Relaxed structures: Rb3CuO2

Shear strain was applied to Rb3CuO2 between [100] and [010]. The strain is the decrease of the right angle between them, in hundredths of a radian. Only the atoms relaxed in the strained cells.

Rb3CuO2 (P21/c), relaxed in PBEsol (VASP):
{"group": "P2_1/c", "cell": {"a": 6.678, "b": 9.61, "c": 9.347, "beta": 111.93}, "sites": [["Cu", "4e", 0.2912, 0.679, 0.3272], ["O", "4e", 0.0675, 0.5603, 0.2774], ["O", "4e", 0.4906, 0.1981, 0.6207], ["Rb", "4e", 0.2409, 0.2091, 0.8124], ["Rb", "4e", 0.2462, 0.5349, 0.0051], ["Rb", "4e", 0.2631, 0.525, 0.625]]}

Rb3CuO2 (P21/c), +2.25% shear strain between [100] and [010], relaxed in PBEsol (VASP):
{"group": "P-1", "cell": {"a": 6.679, "b": 9.239, "c": 9.611, "alpha": 89.56, "beta": 88.71, "gamma": 69.82}, "sites": [["Cu", "2i", 0.0367, 0.6718, 0.3214], ["Cu", "2i", 0.4644, 0.8263, 0.8207], ["O", "2i", 0.1299, 0.3789, 0.7994], ["O", "2i", 0.2087, 0.7216, 0.4388], ["O", "2i", 0.2891, 0.7762, 0.9408], ["O", "2i", 0.3701, 0.1202, 0.3044], ["Rb", "2i", 0.0686, 0.6883, 0.7089], ["Rb", "2i", 0.1376, 0.1252, 0.973], ["Rb", "2i", 0.24, 0.0045, 0.5371], ["Rb", "2i", 0.258, 0.4943, 0.0325], ["Rb", "2i", 0.3618, 0.3752, 0.4768], ["Rb", "2i", 0.4262, 0.8132, 0.2093]]}

Rb3CuO2 (P21/c), +4.5% shear strain between [100] and [010], relaxed in PBEsol (VASP):
{"group": "P-1", "cell": {"a": 6.68, "b": 9.24, "c": 9.613, "alpha": 89.11, "beta": 87.42, "gamma": 69.81}, "sites": [["Cu", "2i", 0.0376, 0.6708, 0.3218], ["Cu", "2i", 0.4651, 0.8254, 0.8204], ["O", "2i", 0.1293, 0.3787, 0.797], ["O", "2i", 0.2076, 0.7206, 0.4379], ["O", "2i", 0.2884, 0.7751, 0.9422], ["O", "2i", 0.3702, 0.1195, 0.3068], ["Rb", "2i", 0.0654, 0.689, 0.7087], ["Rb", "2i", 0.1367, 0.1255, 0.9705], ["Rb", "2i", 0.2387, 0.0039, 0.5395], ["Rb", "2i", 0.2573, 0.4936, 0.0299], ["Rb", "2i", 0.3618, 0.3753, 0.4784], ["Rb", "2i", 0.4245, 0.8139, 0.2094]]}

Rb3CuO2 (P21/c), +6.75% shear strain between [100] and [010], relaxed in PBEsol (VASP):
{"group": "P-1", "cell": {"a": 6.682, "b": 9.24, "c": 9.616, "alpha": 88.67, "beta": 86.13, "gamma": 69.81}, "sites": [["Cu", "2i", 0.0386, 0.6697, 0.322], ["Cu", "2i", 0.4659, 0.8247, 0.8202], ["O", "2i", 0.1286, 0.3786, 0.7948], ["O", "2i", 0.2064, 0.7194, 0.4372], ["O", "2i", 0.288, 0.7742, 0.9437], ["O", "2i", 0.3701, 0.1187, 0.3093], ["Rb", "2i", 0.0621, 0.6895, 0.7083], ["Rb", "2i", 0.136, 0.1259, 0.9686], ["Rb", "2i", 0.2371, 0.0034, 0.542], ["Rb", "2i", 0.2569, 0.4929, 0.0275], ["Rb", "2i", 0.3623, 0.3752, 0.4797], ["Rb", "2i", 0.4228, 0.8146, 0.2097]]}
